Relaxed structures: Fe2PtNi

Films of Fe2PtNi with (110) faces were cut to different thicknesses. Each has the bulk's composition, and bare surfaces. Indices refer to the conventional cell of the ordered crystal (Pmmm). On the tetragonal axes of the simpler crystal in which Ni and Pt aren't told apart, (110) is of the type {101}. The in-plane lattice was held at the bulk's, and all atoms relaxed.

The (110) surface of Fe2PtNi (Pmmm), 4.2 Å film, spin-polarized, relaxed in PBEsol (GPAW) (doubtful):
8
Lattice="5.1652 0 0 0 4.4724 0 0 0 15.1186" pbc="T T F"
Pt 2.583 0.834 6.501
Fe 1.216 3.037 6.496
Fe 3.95 3.037 6.496
Ni 0 0.799 6.611
Ni 0 3.535 8.508
Fe 1.216 1.297 8.623
Fe 3.95 1.297 8.623
Pt 2.583 3.5 8.618

The (110) surface of Fe2PtNi (Pmmm), 6.4 Å film, spin-polarized, relaxed in PBEsol (GPAW):
12
Lattice="5.1652 0 0 0 4.4724 0 0 0 17.2371" pbc="T T F"
Pt 2.583 0.742 6.468
Fe 1.225 2.929 6.545
Fe 3.94 2.929 6.545
Ni 0 0.696 6.599
Fe 1.226 1.399 8.619
Fe 3.939 1.399 8.619
Ni 0 3.635 8.619
Pt 2.583 3.635 8.619
Ni 0 2.101 10.638
Fe 1.225 4.341 10.692
Fe 3.94 4.341 10.692
Pt 2.583 2.056 10.769

The (110) surface of Fe2PtNi (Pmmm), 8.5 Å film, spin-polarized, relaxed in PBEsol (GPAW):
16
Lattice="5.1652 0 0 0 4.4724 0 0 0 19.3557" pbc="T T F"
Pt 2.583 0.752 6.472
Fe 1.216 2.941 6.523
Fe 3.949 2.941 6.523
Ni 0 0.698 6.606
Fe 1.218 1.358 8.629
Fe 3.947 1.358 8.629
Ni 0 3.588 8.623
Pt 2.583 3.6 8.591
Ni 0 2.145 10.733
Fe 1.218 4.374 10.727
Fe 3.947 4.374 10.727
Pt 2.583 2.133 10.765
Ni 0 0.562 12.75
Fe 1.216 2.791 12.832
Fe 3.949 2.791 12.832
Pt 2.583 0.508 12.884
